Relaxed structures from a DFT study of interstitial W in ZrO2 (P21/c)

They can include metastable forms and reference structures, such as a clean host or a free molecule. Learned potentials proposed many of the starting structures, and made any amorphous part.

A periodic cell (O48WZr24, charge +3, atomic moments summing to 0.9 μB), relaxed in r2SCAN:
73
Lattice="6.0144 -5.2253 -5.2696 6.0144 5.2253 -5.2696 3.4302 0 10.5104" pbc="T T T"
O 8.533 0.858 -7.108
Zr 10.172 -0.243 -6.82
Zr 7.345 -2.84 -6.39
Zr 7.33 2.37 -6.39
O 9.118 -1.789 -6.083
W 13.051 -0.212 -5.664
O 11.144 1.061 -5.417
O 6.273 -1.304 -5.171
O 11.49 -1.432 -5.055
O 6.249 3.93 -5.102
O 8.106 -3.523 -4.473
O 8.129 1.692 -4.504
Zr 9.805 -2.445 -4.16
Zr 9.782 2.847 -4.16
Zr 6.931 0.19 -3.787
O 8.65 -0.908 -3.463
Zr 11.878 0.191 -3.456
O 5.393 -3.828 -2.766
O 5.347 1.447 -2.784
O 10.381 1.408 -2.683
O 5.786 -1.267 -2.557
O 10.898 -1.382 -2.465
O 6.107 4.145 -2.139
O 7.8 -4.233 -1.858
O 7.643 0.808 -1.862
O 2.491 0.862 -1.85
O 12.834 0.868 -1.776
Zr 4.176 -0.242 -1.551
Zr 9.355 -0.237 -1.49
Zr 14.587 -0.189 -1.534
Zr 6.451 -2.698 -1.166
Zr 6.447 2.214 -1.12
O 8.243 3.425 -0.887
O 3.056 -1.776 -0.832
O 8.183 -1.714 -0.786
O 4.908 1.163 -0.129
O 10.062 1.237 -0.094
O 5.382 -1.363 0.096
O 10.563 -1.311 0.109
O 7.335 -3.687 0.675
O 7.299 1.63 0.744
O 12.399 1.716 0.814
Zr 9.011 -2.441 1.07
Zr 8.998 2.739 1.097
Zr 6.106 0.145 1.496
Zr 0.894 0.23 1.491
Zr 11.229 0.178 1.484
O 7.717 4.377 1.515
O 7.79 -0.994 1.813
O 2.661 -0.869 1.805
O 13.082 -0.892 1.779
O 9.608 -3.919 2.489
O 4.534 1.308 2.475
O 9.66 1.296 2.489
O 5.033 -1.369 2.715
O 10.162 -1.377 2.711
O 10.031 3.86 2.716
O 6.839 0.836 3.39
Zr 3.562 -0.216 3.649
Zr 8.555 -0.273 3.697
Zr 5.644 2.348 4.109
Zr 5.624 -2.816 4.204
O 7.385 3.447 4.307
O 7.357 -1.752 4.447
O 9.209 -3.986 5.113
O 4.09 1.238 5.107
O 9.21 1.234 5.098
O 4.529 -1.312 5.358
O 6.377 1.698 6.009
Zr 8.06 2.741 6.227
Zr 8.101 -2.39 6.343
Zr 5.17 0.183 6.76
O 6.884 -0.895 7.054

A periodic cell (O48WZr24, charge +4), relaxed in r2SCAN:
73
Lattice="6.0144 -5.2253 -5.2696 6.0144 5.2253 -5.2696 3.4302 0 10.5104" pbc="T T T"
O 8.526 0.865 -7.116
Zr 10.15 -0.234 -6.83
Zr 7.339 -2.841 -6.385
Zr 7.327 2.37 -6.389
O 9.117 -1.787 -6.069
W 13.018 -0.225 -5.6
O 11.122 1.06 -5.407
O 6.278 -1.302 -5.174
O 11.494 -1.392 -5.072
O 6.245 3.927 -5.092
O 8.133 1.688 -4.513
O 8.103 -3.529 -4.437
Zr 9.78 -2.443 -4.158
Zr 9.789 2.835 -4.175
Zr 6.927 0.196 -3.795
O 8.648 -0.9 -3.457
Zr 11.858 0.198 -3.423
O 5.412 -3.828 -2.762
O 5.345 1.45 -2.796
O 10.374 1.42 -2.663
O 5.787 -1.259 -2.562
O 10.89 -1.391 -2.47
O 6.1 4.152 -2.107
O 7.657 0.837 -1.867
O 2.486 0.869 -1.854
O 7.77 -4.306 -1.769
O 12.838 0.856 -1.761
Zr 4.167 -0.237 -1.559
Zr 9.347 -0.24 -1.484
Zr 14.597 -0.184 -1.521
Zr 6.44 -2.681 -1.18
Zr 6.434 2.206 -1.144
O 3.05 -1.767 -0.83
O 8.179 -1.729 -0.799
O 8.232 3.547 -0.815
O 4.917 1.189 -0.144
O 10.06 1.234 -0.085
O 5.384 -1.356 0.078
O 10.557 -1.32 0.102
O 7.313 -3.706 0.659
O 7.304 1.66 0.729
O 12.403 1.712 0.818
Zr 9.017 -2.445 1.065
Zr 9.024 2.727 1.106
Zr 0.895 0.209 1.506
Zr 6.138 0.152 1.468
Zr 11.228 0.169 1.485
O 7.728 4.405 1.496
O 7.807 -0.985 1.789
O 2.671 -0.888 1.832
O 13.081 -0.895 1.774
O 9.598 -3.923 2.485
O 4.534 1.3 2.462
O 9.656 1.291 2.493
O 5.073 -1.38 2.688
O 10.163 -1.387 2.707
O 10.027 3.859 2.708
O 6.827 0.823 3.38
Zr 3.662 -0.231 3.601
Zr 8.559 -0.275 3.694
Zr 5.648 2.349 4.105
Zr 5.645 -2.826 4.217
O 7.386 3.438 4.289
O 7.37 -1.761 4.441
O 9.22 -3.988 5.122
O 4.067 1.209 5.096
O 9.206 1.233 5.094
O 4.541 -1.322 5.332
O 6.356 1.699 6
Zr 8.046 2.733 6.212
Zr 8.107 -2.39 6.342
Zr 5.17 0.179 6.761
O 6.882 -0.896 7.051

A periodic cell (O96WZr48, charge +4), relaxed in r2SCAN:
145
Lattice="-4.2916 10.4506 -5.2504 -4.2916 -10.4506 -5.2504 -6.8758 0 10.5295" pbc="T T T"
Zr -8.003 0.31 -8.795
O -8.799 -1.326 -7.78
O -6.937 -4.325 -7.069
O -6.982 0.851 -7.06
Zr -10.437 -0.215 -6.701
Zr -8.105 -2.806 -6.333
Zr -8.121 2.455 -6.301
O -6.364 -1.73 -6.127
O -6.365 3.485 -6.074
O -4.539 -3.943 -5.358
O -4.617 -9.119 -5.314
O -9.68 1.261 -5.317
O -4.544 1.278 -5.34
O -4.503 6.559 -5.349
O -9.21 -1.263 -5.165
O -7.366 -3.454 -4.426
O -7.345 1.787 -4.411
O -7.379 7.018 -4.368
Zr -10.769 -2.456 -4.181
Zr -5.608 -2.404 -4.153
Zr -5.708 -7.566 -4.146
Zr -5.599 2.862 -4.134
Zr -5.696 8.019 -4.114
Zr -8.454 0.213 -3.781
Zr -8.556 -5.011 -3.726
Zr -3.4 -4.982 -3.7
Zr -3.391 0.228 -3.712
Zr -8.556 5.424 -3.701
Zr -3.379 5.468 -3.731
O -6.731 -0.824 -3.492
O -6.794 4.387 -3.454
O -6.808 -6.04 -3.443
O -11.909 -0.853 -3.422
O -10.128 -3.912 -2.72
O -4.956 -3.858 -2.716
O -10.092 1.325 -2.7
O -4.962 1.363 -2.718
O -4.968 6.582 -2.722
O -5.125 -9.003 -2.64
O -9.473 -1.449 -2.592
O -4.471 -6.54 -2.512
O -4.442 -1.339 -2.5
O -9.63 3.868 -2.511
O -4.467 3.906 -2.513
O -7.791 -4.413 -1.788
O -2.625 -4.329 -1.778
O -7.826 0.801 -1.789
O -2.632 0.88 -1.791
O -7.805 6.062 -1.778
Zr -10.887 -0.312 -1.688
O -13.086 0.786 -1.663
Zr -6.042 -5.441 -1.505
Zr -6.039 -0.222 -1.516
Zr -6.042 5.026 -1.531
Zr -8.891 -2.886 -1.086
Zr -3.801 -2.801 -1.093
Zr -8.9 2.432 -1.12
Zr -3.848 2.405 -1.095
Zr -8.999 7.587 -1.098
O -12.339 -1.745 -0.855
O -7.218 3.431 -0.865
O -7.233 -6.998 -0.805
O -7.176 -1.791 -0.833
O -1.936 -1.745 -0.773
O -2.115 3.511 -0.823
O -7.255 8.663 -0.82
O -10.523 -3.992 -0.088
O -5.352 -3.955 -0.101
O -5.432 1.26 -0.102
O -10.554 6.454 -0.085
O -5.393 6.496 -0.106
W -12.883 -0.001 0.024
O -10.969 1.045 0.017
O -10.06 -6.509 0.127
O -4.914 -6.497 0.124
O -9.982 -1.333 0.082
O -4.875 -1.262 0.12
O -10.096 3.89 0.117
O -4.955 3.953 0.12
O -8.192 -3.512 0.841
O -13.328 -3.433 0.838
O -8.373 1.743 0.791
O -8.233 6.963 0.841
O -8.235 -8.722 0.896
O -13.427 1.744 0.902
O -3.13 1.789 0.85
Zr -6.493 -7.645 1.101
Zr -11.504 -2.582 1.121
Zr -6.458 -2.406 1.114
Zr -6.506 2.8 1.112
Zr -11.628 2.875 1.179
Zr -9.351 -5.049 1.545
Zr -4.268 0.22 1.535
Zr -9.401 5.428 1.535
Zr -9.412 0.163 1.587
O -12.684 -0.791 1.712
O -7.661 -6.126 1.836
O -7.675 -0.881 1.809
O -2.481 -0.802 1.807
O -7.681 4.328 1.796
O -12.838 4.358 1.843
O -5.84 -3.907 2.532
O -5.865 1.338 2.518
O -10.981 6.558 2.538
O -10.942 -3.918 2.552
O -11.003 1.357 2.585
O -10.533 -6.534 2.746
O -5.345 -1.365 2.737
O -5.351 3.856 2.734
O -10.472 9.093 2.714
O -10.528 -1.375 2.755
O -10.493 3.892 2.759
O -8.652 -4.392 3.485
O -8.673 0.841 3.466
O -3.577 0.823 3.51
O -8.637 6.091 3.454
Zr -6.928 -5.469 3.75
Zr -6.916 -0.229 3.731
Zr -6.908 4.981 3.718
Zr -12.123 -5.402 3.753
Zr -12.042 -0.179 3.818
Zr -12.073 5.022 3.762
Zr -9.846 7.575 4.118
Zr -9.971 -7.871 4.176
Zr -9.813 -2.843 4.195
Zr -9.831 2.4 4.179
Zr -4.7 2.403 4.172
O -8.091 3.463 4.431
O -8.146 -7.021 4.458
O -8.091 -1.76 4.45
O -6.265 1.25 5.16
O -10.514 9.401 5.284
O -10.951 -6.46 5.385
O -10.918 -1.251 5.388
O -5.764 -1.279 5.359
O -10.921 3.995 5.383
O -9.093 -3.463 6.117
O -9.093 1.759 6.098
Zr -7.353 -2.401 6.37
Zr -7.371 2.841 6.353
Zr -5.142 0.178 6.73
O -8.51 -0.842 7.082
O -8.531 4.389 7.064
O -6.656 1.374 7.792
Zr -7.771 -0.165 8.962

A periodic cell (O96WZr48, charge +2), relaxed in r2SCAN:
145
Lattice="-4.2916 10.4506 -5.2504 -4.2916 -10.4506 -5.2504 -6.8758 0 10.5295" pbc="T T T"
Zr -7.707 0.187 -8.978
O -8.772 -1.347 -7.767
O -6.921 -4.336 -7.084
O -6.89 0.926 -7.101
Zr -10.342 -0.203 -6.788
Zr -8.116 -2.833 -6.362
Zr -8.118 2.39 -6.352
O -6.39 -1.726 -6.058
O -6.459 3.542 -5.951
O -4.552 -9.17 -5.384
O -4.488 -3.949 -5.357
O -9.68 1.277 -5.373
O -4.538 1.263 -5.36
O -4.531 6.497 -5.387
O -9.187 -1.252 -5.141
O -7.358 -3.491 -4.452
O -7.332 6.94 -4.468
O -7.352 1.719 -4.442
Zr -5.652 -2.381 -4.153
Zr -5.628 8.053 -4.156
Zr -5.679 -7.637 -4.15
Zr -10.732 -2.357 -4.145
Zr -5.631 2.821 -4.131
Zr -8.508 5.432 -3.757
Zr -3.557 -5.063 -3.688
Zr -8.552 -5.003 -3.736
Zr -8.539 0.228 -3.724
Zr -3.415 0.214 -3.732
Zr -3.392 5.443 -3.744
O -6.829 -6.093 -3.451
O -11.974 -0.878 -3.408
O -6.819 -0.873 -3.43
O -6.809 4.334 -3.406
O -4.957 -9.112 -2.752
O -4.961 6.563 -2.751
O -10.13 -3.874 -2.736
O -5.012 -3.875 -2.743
O -10.109 1.343 -2.731
O -4.97 1.334 -2.736
O -4.555 -6.569 -2.491
O -9.632 -1.329 -2.501
O -4.49 -1.343 -2.517
O -9.607 3.863 -2.541
O -4.477 3.88 -2.526
O -2.649 -4.301 -1.873
O -12.869 1.022 -1.851
O -7.809 -4.341 -1.828
O -7.781 0.901 -1.807
O -2.63 0.891 -1.842
O -7.774 6.115 -1.824
Zr -6.105 -5.438 -1.503
Zr -11.211 -0.216 -1.526
Zr -6.062 -0.22 -1.52
Zr -6.051 5.011 -1.52
Zr -8.978 -2.829 -1.099
Zr -3.828 -2.812 -1.107
Zr -8.953 2.396 -1.096
Zr -3.83 2.394 -1.117
Zr -8.92 7.645 -1.127
O -7.265 -6.95 -0.8
O -12.433 -1.685 -0.776
O -7.258 -1.722 -0.806
O -2.102 -1.717 -0.807
O -7.269 3.521 -0.779
O -2.116 3.489 -0.828
O -7.223 8.743 -0.825
O -10.549 -3.952 -0.093
O -5.384 -3.953 -0.131
O -10.535 1.256 -0.101
O -5.405 1.262 -0.116
O -5.392 6.506 -0.118
O -10.08 -6.501 0.125
O -4.929 -6.493 0.113
O -10.072 -1.274 0.131
O -4.918 -1.275 0.11
O -10.159 4.031 0.11
O -4.92 3.954 0.106
O -13.376 1.604 0.726
O -8.181 -8.753 0.762
O -13.374 -3.486 0.819
O -8.182 -3.541 0.769
O -8.216 1.729 0.816
O -3.087 1.726 0.795
O -8.151 7.023 0.77
W -11.742 5.196 0.971
Zr -6.471 -7.641 1.09
Zr -11.648 -2.382 1.122
Zr -6.483 -2.407 1.083
Zr -11.673 2.593 1.112
Zr -6.458 2.803 1.103
Zr -9.42 -4.995 1.526
Zr -9.361 0.192 1.547
Zr -4.25 0.202 1.519
Zr -9.191 5.51 1.558
O -7.741 -6.205 1.849
O -7.679 -0.917 1.848
O -2.518 -0.88 1.802
O -12.83 -0.889 1.862
O -7.633 4.287 1.873
O -13.114 4.079 2.022
O -10.997 6.586 2.432
O -10.984 -3.883 2.53
O -5.785 -3.882 2.467
O -5.825 1.325 2.516
O -10.917 1.311 2.586
O -10.696 4.016 2.572
O -5.338 -1.347 2.74
O -5.321 3.876 2.749
O -10.507 -6.549 2.766
O -10.489 -1.362 2.767
O -10.491 9.135 2.76
O -8.586 -4.242 3.342
O -8.607 0.898 3.446
O -3.481 0.888 3.411
O -8.606 6.141 3.457
Zr -6.863 -5.407 3.574
Zr -12.097 -5.446 3.746
Zr -6.904 -0.21 3.738
Zr -12.075 -0.232 3.762
Zr -12.167 4.989 3.818
Zr -6.87 4.994 3.766
Zr -9.835 -2.841 4.134
Zr -4.676 2.38 4.143
Zr -9.87 -8.029 4.178
Zr -9.822 2.381 4.191
Zr -9.827 7.634 4.177
O -8.139 -1.698 4.513
O -8.144 3.529 4.459
O -8.242 -6.663 4.705
O -6.246 -3.904 5.112
O -6.257 1.285 5.152
O -10.999 -6.508 5.399
O -10.913 -1.294 5.397
O -5.753 -1.231 5.37
O -10.929 3.94 5.352
O -10.932 9.177 5.381
O -8.891 -3.778 6.039
O -9.071 1.709 6.043
Zr -7.295 -2.258 6.362
Zr -7.354 2.836 6.368
Zr -5.085 0.272 6.793
O -8.577 -0.915 7.11
O -8.548 4.34 7.084
O -6.684 1.358 7.784
Zr -7.795 -0.207 9.01

A periodic cell (O96WZr48), relaxed in r2SCAN:
145
Lattice="-4.2916 10.4506 -5.2504 -4.2916 -10.4506 -5.2504 -6.8758 0 10.5295" pbc="T T T"
Zr -7.681 0.216 -8.979
O -8.772 -1.345 -7.763
O -6.941 -4.348 -7.063
O -6.903 0.904 -7.077
Zr -10.339 -0.209 -6.781
Zr -8.118 -2.83 -6.354
Zr -8.098 2.407 -6.349
O -6.386 -1.74 -6.061
O -6.405 3.508 -5.991
O -4.537 -9.162 -5.367
O -4.517 -3.955 -5.377
O -9.678 1.275 -5.372
O -4.527 6.493 -5.405
O -4.541 1.255 -5.337
O -9.205 -1.261 -5.133
O -7.341 6.971 -4.456
O -7.368 -3.479 -4.434
O -7.363 1.738 -4.426
Zr -5.616 8.053 -4.164
Zr -5.664 -7.624 -4.142
Zr -10.788 -2.384 -4.14
Zr -5.632 -2.396 -4.149
Zr -5.626 2.842 -4.136
Zr -8.505 5.443 -3.764
Zr -3.462 -5.075 -3.682
Zr -8.558 -4.998 -3.73
Zr -8.543 0.222 -3.727
Zr -3.413 0.226 -3.71
Zr -3.401 5.448 -3.745
O -6.832 -6.081 -3.457
O -11.974 -0.868 -3.415
O -6.81 -0.864 -3.439
O -6.806 4.353 -3.418
O -4.955 -9.111 -2.745
O -10.14 -3.876 -2.732
O -4.996 -3.867 -2.738
O -10.116 1.344 -2.736
O -4.977 1.348 -2.722
O -4.971 6.571 -2.75
O -4.558 -6.58 -2.489
O -9.644 -1.333 -2.502
O -4.483 -1.34 -2.516
O -9.601 3.861 -2.548
O -4.486 3.887 -2.501
O -2.638 -4.38 -1.818
O -7.814 -4.346 -1.819
O -7.796 0.888 -1.798
O -2.656 0.87 -1.783
O -12.873 1.003 -1.84
O -7.781 6.108 -1.82
Zr -6.085 -5.43 -1.519
Zr -11.214 -0.203 -1.515
Zr -6.057 -0.217 -1.523
Zr -6.062 5.012 -1.516
Zr -8.985 -2.828 -1.104
Zr -3.799 -2.84 -1.129
Zr -8.973 2.398 -1.1
Zr -3.838 2.401 -1.097
Zr -8.941 7.633 -1.113
O -7.241 -6.967 -0.825
O -12.426 -1.697 -0.788
O -7.252 -1.728 -0.827
O -2.074 -1.738 -0.833
O -7.271 3.511 -0.79
O -2.117 3.486 -0.825
O -7.229 8.722 -0.815
O -10.563 -3.947 -0.1
O -5.379 -3.949 -0.143
O -10.541 1.273 -0.099
O -5.414 1.263 -0.106
O -5.403 6.502 -0.113
O -10.059 -6.487 0.121
O -4.918 -6.486 0.107
O -10.073 -1.266 0.129
O -4.91 -1.269 0.101
O -10.207 4.039 0.119
O -4.932 3.957 0.12
O -8.187 -8.728 0.78
O -13.393 -3.459 0.838
O -8.195 -3.513 0.767
O -13.332 1.632 0.755
O -8.236 1.748 0.825
O -3.092 1.745 0.823
W -11.907 5.329 0.778
O -8.22 6.978 0.814
Zr -6.468 -7.629 1.085
Zr -11.656 -2.382 1.124
Zr -6.479 -2.394 1.071
Zr -6.486 2.821 1.115
Zr -11.612 2.702 1.185
Zr -9.434 -4.984 1.515
Zr -9.377 0.2 1.544
Zr -4.249 0.207 1.52
Zr -9.352 5.429 1.608
O -7.73 -6.164 1.791
O -7.662 -0.889 1.817
O -2.509 -0.872 1.796
O -12.833 -0.891 1.862
O -7.657 4.302 1.867
O -13.073 4.023 2.001
O -5.77 -3.865 2.436
O -11.044 6.62 2.421
O -11.006 -3.876 2.523
O -5.821 1.34 2.518
O -10.943 1.265 2.584
O -5.334 -1.342 2.732
O -10.501 -6.539 2.765
O -10.49 -1.36 2.764
O -5.332 3.881 2.751
O -10.408 3.78 2.862
O -8.615 -4.216 3.325
O -8.606 0.877 3.448
O -3.492 0.869 3.432
Zr -6.877 -5.371 3.547
O -8.666 6.104 3.498
Zr -6.893 -0.203 3.73
Zr -12.049 4.945 3.702
Zr -12.092 -5.439 3.756
Zr -12.072 -0.228 3.767
Zr -6.909 4.989 3.757
Zr -4.676 2.393 4.146
Zr -9.835 -8.016 4.2
Zr -9.843 -2.825 4.153
Zr -9.809 2.352 4.216
Zr -9.844 7.64 4.169
O -8.125 -1.679 4.483
O -8.088 3.483 4.485
O -8.25 -6.694 4.635
O -6.27 -3.844 5.052
O -6.255 1.296 5.158
O -10.994 -6.512 5.395
O -10.92 -1.277 5.399
O -5.74 -1.203 5.361
O -10.928 3.948 5.41
O -10.926 9.193 5.385
O -9.04 -3.519 6.129
O -9.073 1.739 6.141
Zr -7.312 -2.24 6.359
Zr -7.345 2.847 6.389
Zr -5.092 0.275 6.795
O -8.546 -0.833 7.106
O -8.538 4.371 7.08
O -6.674 1.37 7.8
O -6.19 -1.294 8.013
Zr -7.786 -0.187 9.017

A periodic cell (O96WZr48, charge +6), relaxed in r2SCAN:
145
Lattice="-4.2916 10.4506 -5.2504 -4.2916 -10.4506 -5.2504 -6.8758 0 10.5295" pbc="T T T"
Zr -7.676 0.221 -8.965
O -8.749 -1.337 -7.779
O -6.908 0.892 -7.078
O -6.929 -4.371 -7.045
Zr -10.332 -0.221 -6.813
Zr -8.128 -2.844 -6.366
Zr -8.094 2.391 -6.357
O -6.39 -1.75 -6.081
O -6.375 3.505 -6.125
O -4.484 6.511 -5.471
O -4.519 -9.171 -5.366
O -9.67 1.242 -5.387
O -4.527 1.256 -5.367
O -4.544 -3.935 -5.323
O -9.22 -1.283 -5.144
O -7.36 1.744 -4.45
O -7.276 6.953 -4.507
O -7.409 -3.468 -4.422
Zr -5.691 -2.382 -4.165
Zr -5.595 2.795 -4.161
Zr -5.581 8.069 -4.167
Zr -5.688 -7.647 -4.147
Zr -10.766 -2.403 -4.134
Zr -8.372 5.43 -3.869
Zr -8.518 0.177 -3.757
Zr -8.565 -5.013 -3.727
Zr -3.414 0.22 -3.725
Zr -3.368 5.426 -3.73
Zr -3.74 -5.044 -3.607
O -6.801 -6.057 -3.451
O -6.738 4.337 -3.472
O -11.979 -0.908 -3.393
O -6.794 -0.854 -3.442
O -10.089 1.285 -2.75
O -4.948 6.562 -2.771
O -4.955 -9.106 -2.743
O -10.179 -3.897 -2.727
O -5.095 -3.85 -2.704
O -4.966 1.332 -2.739
O -9.502 3.756 -2.597
O -4.537 -6.568 -2.495
O -9.624 -1.372 -2.514
O -4.468 -1.354 -2.539
O -4.459 3.871 -2.515
O -2.673 -4.373 -1.891
O -7.801 6.068 -1.863
O -7.873 -4.391 -1.757
O -7.758 0.835 -1.816
O -2.643 0.856 -1.807
O -12.882 0.977 -1.794
Zr -6.15 -5.444 -1.469
Zr -11.174 -0.201 -1.538
Zr -6.011 -0.243 -1.525
Zr -6.031 5.002 -1.53
Zr -8.869 7.658 -1.163
Zr -8.998 -2.83 -1.083
Zr -3.8 -2.809 -1.125
Zr -8.849 2.294 -1.122
Zr -3.823 2.39 -1.114
O -7.245 -7.028 -0.833
O -7.251 -1.761 -0.814
O -12.349 -1.703 -0.753
O -2.06 -1.743 -0.832
O -7.276 3.53 -0.781
O -2.076 3.451 -0.831
O -7.22 8.696 -0.827
O -10.572 -3.964 -0.075
O -5.353 -3.961 -0.145
O -10.533 1.34 -0.108
O -5.406 1.257 -0.114
O -5.428 6.486 -0.119
O -10.067 -6.493 0.12
O -4.919 -6.511 0.087
O -4.898 -1.28 0.088
O -10.041 -1.241 0.128
O -4.915 3.945 0.112
O -10.37 4.197 0.194
O -8.19 -8.759 0.784
O -8.215 1.74 0.812
O -3.092 1.736 0.821
O -13.361 1.793 0.829
O -8.294 6.971 0.771
O -8.226 -3.54 0.923
O -13.35 -3.447 0.893
Zr -6.431 -7.762 1.003
Zr -6.488 -2.393 1.044
Zr -6.436 2.795 1.106
Zr -11.608 -2.366 1.154
Zr -11.57 2.601 1.182
Zr -9.488 -5.052 1.496
Zr -4.241 0.191 1.517
Zr -9.334 0.186 1.551
Zr -9.253 5.418 1.579
O -12.883 4.38 1.71
O -7.693 -6.176 1.753
O -7.658 -0.904 1.837
O -2.509 -0.9 1.793
O -12.801 -0.84 1.824
O -7.677 4.281 1.874
O -11.218 6.29 2.061
O -5.728 -3.906 2.378
O -5.824 1.311 2.516
O -10.887 -3.88 2.576
O -10.937 1.256 2.553
O -5.345 -1.379 2.722
O -5.359 3.862 2.749
O -10.471 -6.58 2.765
O -10.493 -1.348 2.76
O -10.588 3.801 2.77
O -10.489 9.024 2.766
Zr -6.618 -5.459 3.214
O -3.498 0.839 3.43
O -8.613 0.877 3.455
O -8.761 6.094 3.452
Zr -6.9 -0.214 3.729
Zr -12.098 -5.454 3.764
O -8.611 -4.461 3.781
Zr -12.1 -0.22 3.762
Zr -12.056 5.005 3.788
Zr -6.906 4.984 3.766
Zr -4.691 2.355 4.128
Zr -9.901 -8.065 4.169
Zr -9.915 -2.733 4.163
Zr -9.815 2.38 4.19
Zr -9.739 7.705 4.282
O -8.151 -1.721 4.505
O -8.115 3.5 4.478
O -8.181 -6.675 4.574
O -6.442 -3.914 4.931
O -6.252 1.268 5.16
O -10.955 -6.481 5.406
O -10.916 -1.294 5.377
O -5.753 -1.255 5.368
O -10.929 3.959 5.393
O -10.901 9.208 5.388
W -7.903 -5.028 5.541
O -9.054 -3.64 6.079
O -9.084 1.734 6.109
Zr -7.283 -2.203 6.38
Zr -7.364 2.805 6.377
Zr -5.068 0.251 6.803
O -8.55 -0.884 7.097
O -8.495 4.376 7.085
O -6.673 1.315 7.8
Zr -7.8 -0.209 9.02

A periodic cell (O96WZr48, charge +1, atomic moments summing to 0.9 μB), relaxed in r2SCAN:
145
Lattice="-4.2916 10.4506 -5.2504 -4.2916 -10.4506 -5.2504 -6.8758 0 10.5295" pbc="T T T"
Zr -7.689 0.208 -8.977
O -8.771 -1.342 -7.762
O -6.932 -4.343 -7.06
O -6.901 0.911 -7.081
Zr -10.343 -0.205 -6.784
Zr -8.115 -2.826 -6.352
Zr -8.113 2.395 -6.348
O -6.385 -1.732 -6.058
O -6.419 3.508 -5.978
O -4.541 -9.164 -5.371
O -4.512 -3.954 -5.37
O -9.68 1.274 -5.372
O -4.523 6.496 -5.398
O -4.54 1.267 -5.349
O -9.198 -1.256 -5.133
O -7.333 6.967 -4.458
O -7.365 -3.476 -4.433
O -7.364 1.733 -4.426
Zr -5.618 8.062 -4.157
Zr -5.665 -7.626 -4.143
Zr -10.764 -2.372 -4.139
Zr -5.634 -2.388 -4.15
Zr -5.629 2.824 -4.116
Zr -8.496 5.443 -3.77
Zr -3.489 -5.065 -3.68
Zr -8.553 -4.997 -3.727
Zr -8.54 0.22 -3.721
Zr -3.408 0.23 -3.722
Zr -3.39 5.45 -3.726
O -6.825 -6.079 -3.454
O -11.974 -0.872 -3.412
O -6.81 -0.865 -3.433
O -6.797 4.353 -3.418
O -4.957 -9.109 -2.745
O -10.137 -3.873 -2.729
O -4.993 -3.869 -2.74
O -10.116 1.339 -2.734
O -4.972 1.341 -2.723
O -4.965 6.574 -2.748
O -9.588 3.852 -2.552
O -4.545 -6.576 -2.491
O -9.638 -1.333 -2.499
O -4.48 -1.34 -2.516
O -4.483 3.885 -2.495
O -2.642 -4.372 -1.817
O -7.812 -4.346 -1.813
O -7.79 0.89 -1.795
O -2.647 0.876 -1.798
O -12.879 0.996 -1.838
O -7.778 6.112 -1.823
Zr -6.088 -5.432 -1.514
Zr -11.212 -0.207 -1.518
Zr -6.053 -0.219 -1.52
Zr -6.057 5.016 -1.512
Zr -8.983 -2.827 -1.096
Zr -3.806 -2.829 -1.123
Zr -8.962 2.391 -1.099
Zr -3.831 2.401 -1.097
Zr -8.931 7.646 -1.126
O -7.243 -6.967 -0.824
O -12.426 -1.696 -0.781
O -7.253 -1.727 -0.818
O -2.075 -1.736 -0.83
O -7.271 3.517 -0.786
O -2.11 3.487 -0.822
O -7.223 8.729 -0.817
O -10.56 -3.946 -0.094
O -5.377 -3.948 -0.142
O -10.542 1.271 -0.1
O -5.412 1.266 -0.106
O -5.398 6.506 -0.111
O -10.07 -6.486 0.125
O -4.918 -6.487 0.106
O -10.074 -1.265 0.132
O -4.908 -1.269 0.102
O -10.202 4.044 0.137
O -4.929 3.959 0.123
O -8.188 -8.734 0.778
O -13.385 -3.467 0.835
O -8.197 -3.513 0.785
O -13.348 1.635 0.754
O -3.089 1.744 0.82
O -8.235 1.752 0.827
W -11.891 5.317 0.759
O -8.195 6.994 0.799
Zr -6.465 -7.638 1.08
Zr -11.651 -2.38 1.129
Zr -6.48 -2.392 1.074
Zr -6.478 2.819 1.113
Zr -11.639 2.676 1.156
Zr -9.429 -4.988 1.526
Zr -9.374 0.201 1.547
Zr -4.252 0.21 1.522
Zr -9.296 5.47 1.567
O -7.724 -6.17 1.795
O -7.667 -0.887 1.826
O -2.513 -0.871 1.797
O -12.831 -0.885 1.862
O -7.656 4.312 1.863
O -13.039 4.076 2.006
O -5.766 -3.868 2.435
O -11.056 6.544 2.391
O -10.994 -3.875 2.531
O -5.825 1.34 2.52
O -10.942 1.287 2.575
O -5.339 -1.339 2.733
O -10.503 -6.545 2.767
O -10.489 -1.356 2.766
O -10.534 3.855 2.811
O -5.337 3.885 2.754
O -10.488 9.123 2.759
O -8.608 -4.244 3.366
O -3.493 0.874 3.429
Zr -6.846 -5.39 3.533
O -8.617 0.895 3.452
O -8.659 6.119 3.47
Zr -6.903 -0.197 3.735
Zr -12.088 -5.44 3.759
Zr -12.071 -0.224 3.767
Zr -12.096 4.953 3.813
Zr -6.899 4.999 3.761
Zr -4.678 2.393 4.147
Zr -9.847 -8.023 4.189
Zr -9.844 -2.825 4.15
Zr -9.824 2.388 4.19
Zr -9.829 7.64 4.177
O -8.127 -1.686 4.489
O -8.116 3.509 4.473
O -8.24 -6.703 4.632
O -6.251 -3.853 5.051
O -6.26 1.3 5.155
O -10.984 -6.509 5.403
O -10.916 -1.276 5.398
O -5.744 -1.205 5.362
O -10.94 3.951 5.421
O -10.925 9.189 5.385
O -9.027 -3.551 6.138
O -9.083 1.748 6.107
Zr -7.312 -2.246 6.356
Zr -7.354 2.843 6.38
Zr -5.09 0.273 6.791
O -8.544 -0.84 7.097
O -8.538 4.366 7.086
O -6.677 1.361 7.793
Zr -7.788 -0.192 9.014
